AlIn3SbP3 (R3m)

AlIn3SbP3 was derived from InAs (F-43m) by replacing 25% of the In by Al in an ordered pattern, then replacing 25% of the As by Sb in an ordered pattern, then replacing As by P.

We optimised the atoms and lattice with plane-wave PBEsol in VASP, keeping the symmetry. We then ran the hybrid PBE0@PBE (GPAW) on the result. For comparison we relaxed it with the machine-learned potential MACE-MPA-0.

Computing times, on virtual CPUs of a shared server
Method | k-points | One run
PBEsol (VASP) | 6×6×6 | not given
MS2 (VASP) | 6×6×6 | not given
PBE0@PBE (GPAW) | 3×3×3 | 2.5 min on 2 CPUs
HSE06 (PySCF) | 3×3×3 | not given
MACE-MPA-0 | n/a | under 1 s on 1 CPU
One run is the wall time to compute the 8-atom cell from scratch, at fixed geometry with those k-points, plus any analysis of its bands, orbitals and charges, which differs between methods.

The formation energy's elemental references include orthorhombic P.

The crystal is trigonal (R3m). Its primitive cell in JSON:
{"lattice_angstrom": [[-0.017, -5.9336, -0.017], [-5.9336, -0.017, -0.017], [-0.017, -0.017, -5.9336]], "species": ["Sb", "P", "P", "P", "Al", "In", "In", "In"], "fractional": [[0.9869, 0.9869, 0.9869], [0.9905, 0.5103, 0.5103], [0.5103, 0.5103, 0.9905], [0.5103, 0.9905, 0.5103], [0.7339, 0.7339, 0.7339], [0.7425, 0.2628, 0.2628], [0.2628, 0.2628, 0.7425], [0.2628, 0.7425, 0.2628]]}

Property | PBEsol | PBE0@PBE | MACE-MPA-0
Band gap (eV) | 0.35 | 1.55 | n/a
Formation energy (eV/atom) | −0.193 | n/a | −0.240
Volume per atom (Å³) | 26.11 | n/a | 27.08
Bulk modulus (GPa) | n/a | n/a | 64

In PBEsol the gap is direct; the valence edge is mainly P p and Sb p; the conduction edge is mainly P s and In s. The tight-binding model GFN1-xTB has no result, as it failed a test of convergence.

At 0 K, MACE-MPA-0 finds no imaginary vibration in a supercell of 64 atoms.